Relaxed structures: AuCuIn8

Films of AuCuIn8 with (010) faces were cut to different thicknesses. Each has the bulk's composition, and bare surfaces. Indices refer to the conventional cell of the ordered crystal (C222). The in-plane lattice was held at the bulk's, and all atoms relaxed.

The (010) surface of AuCuIn8 (C222), 6.0 Å film, relaxed in PBE (GPAW):
10
Lattice="6.4629 0 0 0 6.4559 0 0 0 16.12" pbc="T T F"
In 1.133 1.045 6.528
In 4.278 2.096 6.527
In 2.184 4.36 6.527
In 5.33 5.411 6.528
Cu 3.231 0 8.06
Au 0 3.228 8.06
In 5.33 1.045 9.592
In 2.184 2.096 9.593
In 4.278 4.36 9.593
In 1.133 5.411 9.592

The (010) surface of AuCuIn8 (C222), 11.9 Å film, relaxed in PBE (GPAW):
20
Lattice="6.4629 0 0 0 6.4559 0 0 0 22.0908" pbc="T T F"
In 1.176 1.063 6.536
In 4.295 2.054 6.541
In 2.168 4.402 6.541
In 5.287 5.392 6.536
Au 0 3.228 8.041
Cu 3.231 0 8.116
In 5.312 1.068 9.639
In 2.159 2.09 9.612
In 4.303 4.366 9.612
In 1.15 5.388 9.639
In 2.159 1.138 12.479
In 5.312 2.16 12.452
In 1.15 4.296 12.452
In 4.303 5.318 12.479
Au 0 0 14.05
Cu 3.231 3.228 13.974
In 4.295 1.174 15.55
In 1.176 2.164 15.555
In 5.287 4.291 15.555
In 2.168 5.282 15.55

The (010) surface of AuCuIn8 (C222), 17.9 Å film, relaxed in PBE (GPAW):
30
Lattice="6.4629 0 0 0 6.4559 0 0 0 28.0616" pbc="T T F"
In 1.172 1.058 6.508
In 4.294 2.057 6.519
In 2.169 4.399 6.519
In 5.291 5.398 6.508
Au 0 3.228 7.995
Cu 3.231 0 8.067
In 5.31 1.073 9.604
In 2.147 2.08 9.585
In 4.316 4.376 9.585
In 1.153 5.383 9.604
In 2.126 1.193 12.487
In 5.272 2.128 12.453
In 1.191 4.328 12.453
In 4.337 5.263 12.487
Au 0 0 14.031
Cu 3.231 3.228 14.031
In 4.337 1.193 15.574
In 1.191 2.128 15.609
In 5.272 4.328 15.609
In 2.126 5.263 15.574
In 1.153 1.073 18.457
In 4.316 2.08 18.476
In 2.147 4.376 18.476
In 5.31 5.383 18.457
Cu 3.231 0 19.994
Au 0 3.228 20.067
In 2.169 2.057 21.542
In 4.294 4.399 21.542
In 5.291 1.058 21.554
In 1.172 5.398 21.554
